Relaxed structures: HgI2

Hydrostatic pressure was applied to HgI2. The atoms and the lattice relaxed at each pressure.

HgI2 (Cmc21), relaxed in HSE06+D3 (VASP):
{"group": "Cmc2_1", "cell": {"a": 4.862, "b": 7.618, "c": 14.125}, "sites": [["Hg", "4a", 0, 0.1538, 0.9999], ["I", "4a", 0, 0.0895, 0.6317], ["I", "4a", 0, 0.3977, 0.8683]]}

HgI2 (Cmc21), relaxed in rVV10 (our DFT code):
{"group": "Cmc2_1", "cell": {"a": 4.592, "b": 7.579, "c": 13.554}, "sites": [["Hg", "4a", 0, 0.151, 0.0002], ["I", "4a", 0, 0.112, 0.6378], ["I", "4a", 0, 0.4135, 0.8619]]}

HgI2 (Cmc21), relaxed in r2SCAN+D3(BJ) (our DFT code):
{"group": "Cmc2_1", "cell": {"a": 4.678, "b": 7.466, "c": 13.844}, "sites": [["Hg", "4a", 0, 0.1536, 0.9999], ["I", "4a", 0, 0.102, 0.633], ["I", "4a", 0, 0.4098, 0.8669]]}

HgI2 (Cmc21), at 0.5 GPa, relaxed in HSE06+D3 (VASP):
{"group": "Cmc2_1", "cell": {"a": 4.653, "b": 7.55, "c": 13.771}, "sites": [["Hg", "4a", 0, 0.1525, 0], ["I", "4a", 0, 0.0962, 0.6344], ["I", "4a", 0, 0.4012, 0.8654]]}

HgI2 (Cmc21), at 0.5 GPa, relaxed in rVV10 (our DFT code):
{"group": "Cmc2_1", "cell": {"a": 4.492, "b": 7.55, "c": 13.441}, "sites": [["Hg", "4a", 0, 0.1511, 0.0003], ["I", "4a", 0, 0.1148, 0.6387], ["I", "4a", 0, 0.4159, 0.8609]]}

HgI2 (Cmc21), at 0.5 GPa, relaxed in r2SCAN+D3(BJ) (our DFT code):
{"group": "Cmc2_1", "cell": {"a": 4.544, "b": 7.434, "c": 13.651}, "sites": [["Hg", "4a", 0, 0.1531, 0], ["I", "4a", 0, 0.1051, 0.6348], ["I", "4a", 0, 0.4116, 0.8651]]}

HgI2 (Cmc21), at 1 GPa, relaxed in HSE06+D3 (VASP):
{"group": "Cmc2_1", "cell": {"a": 4.527, "b": 7.497, "c": 13.55}, "sites": [["Hg", "4a", 0, 0.1519, 0.0001], ["I", "4a", 0, 0.1013, 0.6359], ["I", "4a", 0, 0.4046, 0.8638]]}

HgI2 (Cmc21), at 1 GPa, relaxed in rVV10 (our DFT code):
{"group": "Cmc2_1", "cell": {"a": 4.419, "b": 7.518, "c": 13.342}, "sites": [["Hg", "4a", 0, 0.1513, 0.0004], ["I", "4a", 0, 0.1175, 0.6394], ["I", "4a", 0, 0.4188, 0.8601]]}

HgI2 (Cmc21), at 1 GPa, relaxed in r2SCAN+D3(BJ) (our DFT code):
{"group": "Cmc2_1", "cell": {"a": 4.447, "b": 7.404, "c": 13.511}, "sites": [["Hg", "4a", 0, 0.1525, 0], ["I", "4a", 0, 0.1084, 0.636], ["I", "4a", 0, 0.4134, 0.8638]]}

HgI2 (Cmc21), at 2 GPa, relaxed in HSE06+D3 (VASP):
{"group": "Cmc2_1", "cell": {"a": 4.363, "b": 7.41, "c": 13.267}, "sites": [["Hg", "4a", 0, 0.1518, 0.0003], ["I", "4a", 0, 0.109, 0.6377], ["I", "4a", 0, 0.4113, 0.8619]]}

HgI2 (Cmc21), at 2 GPa, relaxed in rVV10 (our DFT code):
{"group": "Cmc2_1", "cell": {"a": 4.312, "b": 7.456, "c": 13.181}, "sites": [["Hg", "4a", 0, 0.1518, 0.0004], ["I", "4a", 0, 0.1231, 0.6404], ["I", "4a", 0, 0.4251, 0.8591]]}

HgI2 (Cmc21), at 2 GPa, relaxed in r2SCAN+D3(BJ) (our DFT code):
{"group": "Cmc2_1", "cell": {"a": 4.318, "b": 7.339, "c": 13.301}, "sites": [["Hg", "4a", 0, 0.1525, 0.0001], ["I", "4a", 0, 0.114, 0.6375], ["I", "4a", 0, 0.4187, 0.8623]]}
